Relaxed structures: Fe2CoNi

A uniaxial stress strained Fe2CoNi along [100]. Positive strain is tensile. The atoms and the rest of the lattice relaxed, so that the only stress is the imposed one.

Fe2CoNi (P4mm), spin-polarized, relaxed in PBEsol (VASP):
{"group": "P4mm", "cell": {"a": 2.482, "c": 20.991}, "sites": [["Co", "1b", 0.5, 0.5, 0.2509], ["Co", "1b", 0.5, 0.5, 0.4154], ["Co", "1b", 0.5, 0.5, 0.917], ["Fe", "1a", 0, 0, 0.1672], ["Fe", "1a", 0, 0, 0.3331], ["Fe", "1a", 0, 0, 0.4994], ["Fe", "1a", 0, 0, 0.6666], ["Fe", "1a", 0, 0, 0.8338], ["Fe", "1a", 0, 0, 0.9999], ["Ni", "1b", 0.5, 0.5, 0.0835], ["Ni", "1b", 0.5, 0.5, 0.5831], ["Ni", "1b", 0.5, 0.5, 0.7502]]}

Fe2CoNi (P4mm), -0.75% uniaxial strain along [100], spin-polarized, relaxed in PBEsol (VASP):
{"group": "Pmm2", "cell": {"a": 2.464, "b": 2.476, "c": 21.123}, "sites": [["Co", "1d", 0.5, 0.5, 0.2508], ["Co", "1d", 0.5, 0.5, 0.4156], ["Co", "1d", 0.5, 0.5, 0.9169], ["Fe", "1a", 0, 0, 0.167], ["Fe", "1a", 0, 0, 0.3332], ["Fe", "1a", 0, 0, 0.4996], ["Fe", "1a", 0, 0, 0.6666], ["Fe", "1a", 0, 0, 0.8337], ["Fe", "1a", 0, 0, 0.9999], ["Ni", "1d", 0.5, 0.5, 0.0834], ["Ni", "1d", 0.5, 0.5, 0.5832], ["Ni", "1d", 0.5, 0.5, 0.7501]]}

Fe2CoNi (P4mm), +0.75% uniaxial strain along [100], spin-polarized, relaxed in PBEsol (VASP):
{"group": "Pmm2", "cell": {"a": 2.491, "b": 2.501, "c": 20.831}, "sites": [["Co", "1d", 0.5, 0.5, 0.0829], ["Co", "1d", 0.5, 0.5, 0.5849], ["Co", "1d", 0.5, 0.5, 0.749], ["Fe", "1a", 0, 0, 0.0001], ["Fe", "1a", 0, 0, 0.1659], ["Fe", "1a", 0, 0, 0.3335], ["Fe", "1a", 0, 0, 0.501], ["Fe", "1a", 0, 0, 0.667], ["Fe", "1a", 0, 0, 0.8325], ["Ni", "1d", 0.5, 0.5, 0.2497], ["Ni", "1d", 0.5, 0.5, 0.4172], ["Ni", "1d", 0.5, 0.5, 0.9164]]}

Fe2CoNi (P4mm), +1.5% uniaxial strain along [100], spin-polarized, relaxed in PBEsol (VASP):
{"group": "Pmm2", "cell": {"a": 2.5, "b": 2.52, "c": 20.664}, "sites": [["Co", "1d", 0.5, 0.5, 0.0828], ["Co", "1d", 0.5, 0.5, 0.5851], ["Co", "1d", 0.5, 0.5, 0.7488], ["Fe", "1a", 0, 0, 0.0001], ["Fe", "1a", 0, 0, 0.1656], ["Fe", "1a", 0, 0, 0.3336], ["Fe", "1a", 0, 0, 0.5015], ["Fe", "1a", 0, 0, 0.667], ["Fe", "1a", 0, 0, 0.8322], ["Ni", "1d", 0.5, 0.5, 0.2495], ["Ni", "1d", 0.5, 0.5, 0.4175], ["Ni", "1d", 0.5, 0.5, 0.9162]]}

Fe2CoNi (P4mm), +1.5% uniaxial strain along [100], other dimensions held, spin-polarized, relaxed in PBEsol (VASP):
{"group": "Pmm2", "cell": {"a": 2.482, "b": 2.52, "c": 20.991}, "sites": [["Co", "1d", 0.5, 0.5, 0.083], ["Co", "1d", 0.5, 0.5, 0.5847], ["Co", "1d", 0.5, 0.5, 0.749], ["Fe", "1a", 0, 0, 0.0001], ["Fe", "1a", 0, 0, 0.1661], ["Fe", "1a", 0, 0, 0.3334], ["Fe", "1a", 0, 0, 0.5009], ["Fe", "1a", 0, 0, 0.6669], ["Fe", "1a", 0, 0, 0.8326], ["Ni", "1d", 0.5, 0.5, 0.2497], ["Ni", "1d", 0.5, 0.5, 0.4171], ["Ni", "1d", 0.5, 0.5, 0.9164]]}
